Relaxed structures: NbN

The amount of Sn in strained NbN was varied, by putting it in place of one Nb atom in cells of 36, 16 and 8 atoms. In each cell the atoms and the lattice normal to the strained plane relaxed.

NbN (P-6m2), under +0.75% of biaxial strain in the (0001) plane, relaxed in PBEsol (Quantum ESPRESSO):
{"group": "P-6m2", "cell": {"a": 2.956, "c": 2.848}, "sites": [["N", "1e", "2/3", "1/3", 0], ["Nb", "1b", 0, 0, 0.5]]}

Sn substituting for Nb in NbN (P-6m2), under +0.75% of biaxial strain in the (0001) plane, 5.56% Sn, relaxed in PBEsol (Quantum ESPRESSO):
{"group": "R3m", "cell": {"a": 8.867, "c": 17.228}, "sites": [["N", "9b", 0.1004, 0.5502, 0.0066], ["N", "9b", 0.1005, 0.5502, 0.8267], ["N", "9b", 0.11, 0.555, 0.1677], ["N", "9b", 0.1105, 0.5552, 0.6659], ["N", "9b", 0.111, 0.2219, 0.8338], ["N", "9b", 0.111, 0.5555, 0.3326], ["Nb", "3a", 0, 0, 0.0816], ["Nb", "3a", 0, 0, 0.4185], ["Nb", "3a", 0, 0, 0.5835], ["Nb", "3a", 0, 0, 0.75], ["Nb", "3a", 0, 0, 0.9164], ["Nb", "18c", 0.0001, 0.3335, 0.9167], ["Nb", "18c", 0.0013, 0.3338, 0.4167], ["Sn", "3a", 0, 0, 0.2499]]}

Sn substituting for Nb in NbN (P-6m2), under +0.75% of biaxial strain in the (0001) plane, 12.5% Sn, relaxed in PBEsol (Quantum ESPRESSO):
{"group": "P-6m2", "cell": {"a": 5.911, "c": 5.796}, "sites": [["N", "2i", "2/3", "1/3", 0.2559], ["N", "6n", 0.1589, 0.3177, 0.233], ["Nb", "1c", "1/3", "2/3", 0], ["Nb", "3j", 0.3297, 0.1648, 0], ["Nb", "3k", 0.3347, 0.1673, 0.5], ["Sn", "1d", "1/3", "2/3", 0.5]]}

Sn substituting for Nb in NbN (P-6m2), under +0.75% of biaxial strain in the (0001) plane, 25% Sn, relaxed in PBEsol (Quantum ESPRESSO):
8
Lattice="2.9556 0 2.9544 -2.9556 0 2.9544 0 -5.1193 2.9544" pbc="T T T"
N -1.478 -0.787 2.813
N 0 -3.501 2.954
N 1.478 -0.787 3.096
Nb -0.009 -5.119 4.432
Sn -1.478 -2.534 4.432
Nb 1.478 -2.542 4.432
N 0 -3.501 5.909
Nb 0.009 -5.119 7.386
